Monoclinic NbV3O10 from first principles

NbV3O10 was derived from Ta2O5 (Pbam) by replacing 25% of the Ta by Nb in an ordered pattern, then replacing Ta by V.

VASP relaxed the cell in r2SCAN, with PBE PAW potentials (O, V_sv, Nb_sv), a 520 eV cutoff, Gaussian smearing of 0.02 eV. That geometry also served for the hybrid HSEsol (VASP). A copy was also relaxed with PBEsol (Quantum ESPRESSO) and the machine-learned potential MACE-MPA-0.

Computing times, on virtual CPUs of a shared Intel Xeon server
Method | k-points | One run
r2SCAN (VASP) | 5×7×2 | not given
r2SCAN (GPAW) | 5×7×2 | 17 min on 8 CPUs
PBEsol (Quantum ESPRESSO) | 5×7×2 | not given
LAK (VASP) | 5×7×2 | not given
HSEsol (VASP) | 3×4×1 | not given
MACE-MPA-0 | n/a | under 1 s on 1 CPU
One run is the wall time to compute the 14-atom cell from scratch, at fixed geometry with those k-points, plus any analysis of its bands, orbitals and charges, which differs between methods.

The crystal is monoclinic (Pm). Its primitive cell in fractional coordinates:
a, b, c = 4.987, 3.315, 12.159 Å; α, β, γ = 90°, 89.52°, 90°
O 0.3126 0 0.1202
O 0.7277 0 0.8665
O 0.76 0 0.3773
O 0.2365 0 0.6314
O 0.3398 0.5 0.2951
O 0.6571 0.5 0.7091
O 0.8334 0.5 0.2207
O 0.1521 0.5 0.7906
O 0.9739 0.5 0.9975
O 0.5022 0.5 0.5019
Nb 0.1311 0.5 0.137
V 0.8665 0.5 0.8553
V 0.6261 0.5 0.3607
V 0.3812 0.5 0.6366

Nb has 5 O at 1.79 to 2.19 Å; V has 5 O at 1.62 to 2.19 Å.

Band gap (eV): r2SCAN gives 1.54, HSEsol gives 2.40, PBEsol gives 1.24
Formation energy (eV/atom): r2SCAN gives −2.532, PBEsol gives −2.377
Volume per atom (Å³): r2SCAN gives 14.36, PBEsol gives 14.62, MACE-MPA-0 gives 16.22
Harmonic-mean electron mass (m_e): r2SCAN gives 1.239

In r2SCAN the gap is indirect; the valence edge is mainly O p; the conduction edge is mainly V d.

At 0 K, MACE-MPA-0 finds a vibration that is very soft or unstable.